Relaxed structures: Cd4Zn2Se3STe2

In Cd4Zn2Se3STe2, every Zn atom was replaced by Mg or Pb. Each began in the structure of Cd4Zn2Se3STe2, and the atoms and the lattice relaxed within its symmetry.

Cd4Zn2Se3STe2 (C2), relaxed in optPBE-vdW (VASP):
{"group": "C2", "cell": {"a": 6.156, "b": 18.575, "c": 6.157, "beta": 90.61}, "sites": [["Cd", "4c", 0.2466, 0.4091, 0.7566], ["Cd", "4c", 0.2486, 0.5795, 0.2539], ["S", "2a", 0, 0.3288, 0], ["Se", "2a", 0, 0.9961, 0], ["Se", "2b", 0, 0.494, 0.5], ["Se", "2b", 0, 0.828, 0.5], ["Te", "2a", 0, 0.6775, 0], ["Te", "2b", 0, 0.1783, 0.5], ["Zn", "4c", 0.2404, 0.2601, 0.2398]]}

Cd4Mg2Se3STe2 (C2), relaxed in PBEsol (our DFT code):
{"group": "C2", "cell": {"a": 6.164, "b": 18.235, "c": 6.164, "beta": 90.14}, "sites": [["Cd", "4c", 0.2468, 0.5875, 0.2443], ["Cd", "4c", 0.249, 0.4236, 0.7465], ["Mg", "4c", 0.2406, 0.737, 0.7604], ["S", "2a", 0, 0.6649, 0], ["Se", "2a", 0, 0.0054, 0], ["Se", "2b", 0, 0.1672, 0.5], ["Se", "2b", 0, 0.5071, 0.5], ["Te", "2a", 0, 0.3302, 0], ["Te", "2b", 0, 0.8292, 0.5]]}

Cd4Mg2Se3STe2 (C2), relaxed in r2SCAN (our DFT code):
{"group": "C2", "cell": {"a": 6.208, "b": 18.375, "c": 6.207, "beta": 90.09}, "sites": [["Cd", "4c", 0.2464, 0.4122, 0.7559], ["Cd", "4c", 0.2492, 0.5767, 0.2533], ["Mg", "4c", 0.2413, 0.2628, 0.2403], ["S", "2a", 0, 0.334, 0], ["Se", "2a", 0, 0.9946, 0], ["Se", "2b", 0, 0.493, 0.5], ["Se", "2b", 0, 0.8325, 0.5], ["Te", "2a", 0, 0.6709, 0], ["Te", "2b", 0, 0.1718, 0.5]]}

Cd4Pb2Se3STe2 (C2), unstable to distortion according to a learned potential, relaxed in PBEsol (our DFT code):
{"group": "C2", "cell": {"a": 6.338, "b": 19.578, "c": 6.334, "beta": 92.66}, "sites": [["Cd", "4c", 0.2444, 0.0772, 0.7441], ["Cd", "4c", 0.2491, 0.4312, 0.7517], ["Pb", "4c", 0.2429, 0.2373, 0.2603], ["S", "2b", 0, 0.1461, 0.5], ["Se", "2a", 0, 0.0073, 0], ["Se", "2a", 0, 0.6509, 0], ["Se", "2b", 0, 0.507, 0.5], ["Te", "2a", 0, 0.3478, 0], ["Te", "2b", 0, 0.8496, 0.5]]}

Cd4Pb2Se3STe2 (C2), unstable to distortion according to a learned potential, relaxed in r2SCAN (our DFT code):
{"group": "C2", "cell": {"a": 6.406, "b": 19.708, "c": 6.402, "beta": 92.62}, "sites": [["Cd", "4c", 0.2448, 0.5771, 0.2444], ["Cd", "4c", 0.2494, 0.9315, 0.2515], ["Pb", "4c", 0.2424, 0.7372, 0.7601], ["S", "2a", 0, 0.6457, 0], ["Se", "2a", 0, 0.0071, 0], ["Se", "2b", 0, 0.1512, 0.5], ["Se", "2b", 0, 0.5074, 0.5], ["Te", "2a", 0, 0.3493, 0], ["Te", "2b", 0, 0.8478, 0.5]]}

Cd4Pb2Se3STe2 (C2), unstable to distortion according to a learned potential, relaxed in optPBE-vdW (VASP):
{"group": "C2", "cell": {"a": 6.485, "b": 19.974, "c": 6.481, "beta": 92.5}, "sites": [["Cd", "4c", 0.2449, 0.5776, 0.2441], ["Cd", "4c", 0.2496, 0.9308, 0.2519], ["Pb", "4c", 0.2422, 0.7374, 0.7603], ["S", "2a", 0, 0.6467, 0], ["Se", "2a", 0, 0.0068, 0], ["Se", "2b", 0, 0.152, 0.5], ["Se", "2b", 0, 0.5074, 0.5], ["Te", "2a", 0, 0.3485, 0], ["Te", "2b", 0, 0.847, 0.5]]}
